Trigonal Mo6NiSe8 from first principles

This crystal was derived from Mo6FeSe8 (R-3) by replacing Fe by Ni.

Structure relaxed by PBE in the program VASP. Relaxed separately: the machine-learned potential MACE-MPA-0.

Computing times, on virtual CPUs of a shared server
Method | k-points | One run
PBE (VASP) | 5×5×5 | 3.6 min on 12 CPUs
MACE-MPA-0 | n/a | under 1 s on 1 CPU
One run is the wall time to compute the 15-atom cell from scratch, at fixed geometry with those k-points, plus any analysis of its bands, orbitals and charges, which differs between methods.

A machine-learned potential finds that this structure, once disturbed, distorts and gains at least 32 meV per atom. The density of states is a broadened average over interpolated bands, and can be 20% or more from the value at the Fermi level itself. The spins were started parallel, and another order may lie lower.

Property | PBE | MACE-MPA-0
Formation energy (eV/atom) | −0.415 | −0.421
Spin moment per atom (μB) | 0.05 | n/a
Volume per atom (Å³) | 20.08 | 20.28
Density of states within 0.4 eV of E_F (states/eV per atom) | 0.76 | n/a

It has no band gap in PBE, and the states at the Fermi level are mainly Mo d and Ni d.

At 0 K, MACE-MPA-0 finds it unstable, with imaginary vibration at the zone centre (down to 100i cm⁻¹).

The crystal is trigonal (R-3). Its primitive cell in POSCAR format:
Mo6NiSe8
1.0
4.8813 2.8182 3.6495
-4.8813 2.8182 3.6495
0 -5.6365 3.6495
Ni Se Mo
1 8 6
Direct
0 0 0
0.368 0.7392 0.1297
0.632 0.2608 0.8703
0.21 0.21 0.21
0.79 0.79 0.79
0.7392 0.1297 0.368
0.2608 0.8703 0.632
0.1297 0.368 0.7392
0.8703 0.632 0.2608
0.5447 0.4153 0.2252
0.4553 0.5847 0.7748
0.2252 0.5447 0.4153
0.7748 0.4553 0.5847
0.4153 0.2252 0.5447
0.5847 0.7748 0.4553